Cubic MnCoPtGa from first principles

This crystal was built from MnCoPtAl (F-43m) by replacing Al by Ga.

Structure relaxed by PBEsol in the program VASP. Also run on that structure: r2SCAN (VASP) and mBEEF (VASP). Relaxed separately: the machine-learned potential PET-OMat-S.

Computing times, on virtual CPUs of a shared Intel Xeon server
Method | k-points | One run
PBEsol (VASP) | 11×11×11 | not given
r2SCAN (VASP) | 11×11×11 | not given
mBEEF (VASP) | 11×11×11 | not given
RPA@PBEsol (VASP) | n/a | not given
PET-OMat-S | n/a | under 1 s on 1 CPU
PBEsol+DMFT (w2dynamics) | 10×10×10 | 9.5 min on 8 CPUs
One run is the wall time to compute the 4-atom cell from scratch, at fixed geometry with those k-points, plus any analysis of its bands, orbitals and charges, which differs between methods. The RPA's time for a cell covers about twenty starts of its program, on the primitive cell and several k-meshes, which count as one run. DMFT's k-points and times are for primitive cells, which can have fewer atoms, and one run covers its bands and all the iterations of its loop.

The formation energy's elemental references include antiferromagnetic fcc Mn. mBEEF is a meta-GGA that was fitted to molecules, solids and adsorption together. The density of states is a broadened average over interpolated bands, and can be 20% or more from the value at the Fermi level itself. Bulk MnCoPtGa (MnCoPtGa) was computed with parallel spins. At its relaxed geometry under PBEsol, one antiparallel start ends about 135 meV per magnetic atom higher, and no other order was tried.

The crystal is cubic (F-43m). Its primitive cell in JSON:
{"lattice_angstrom": [[-2.9621, -2.0945, -2.0945], [0.0, -4.189, 0.0], [-2.9621, -2.0945, 2.0945]], "species": ["Ga", "Mn", "Co", "Pt"], "fractional": [[0.5, 0.5, 0.5], [0.0, 0.0, 0.0], [0.75, 0.75, 0.75], [0.25, 0.25, 0.25]]}

At 0 K, PET-OMat-S finds no imaginary vibration in a supercell of 32 atoms. The RPA's numerical error is about 5 meV per atom in a crystal with a clear gap and 15 in one without (40 in a magnetic metal), or at times three times that, so it doesn't resolve smaller differences. Its formation energies count from magnetic elements whose own energies can be 0.1 to 0.2 eV per atom off. In RPA@PBEsol (VASP), at the PBEsol geometry and so with some strain energy, this crystal's formation energy from the elements is −0.455 eV/atom.

Property | Method and value
Formation energy (eV/atom) | PBEsol gives −0.355, PET-OMat-S gives −0.381
Spin moment per atom (μB) | PBEsol gives 1.25, r2SCAN gives 1.27, mBEEF gives 1.28
Volume per atom (Å³) | PBEsol gives 12.99, PET-OMat-S gives 13.53
Bulk modulus (GPa) | PET-OMat-S gives 165
Density of states within 0.4 eV of E_F (states/eV per atom) | PBEsol gives 0.35, r2SCAN gives 0.26, mBEEF gives 0.29

It has no band gap in PBEsol. Dynamical mean-field theory (PBEsol+DMFT in w2dynamics; U = 7.3 eV and J = 0.88 eV on Co d; U = 6 eV and J = 0.76 eV on Mn d) describes the paramagnet at 600 K. Such results depend on U and J. The paramagnet is a bad metal, in which d electrons of Mn scatter too strongly to form quasiparticles, so it has no mass enhancement. It has unscreened d moments of up to 3.7 μB.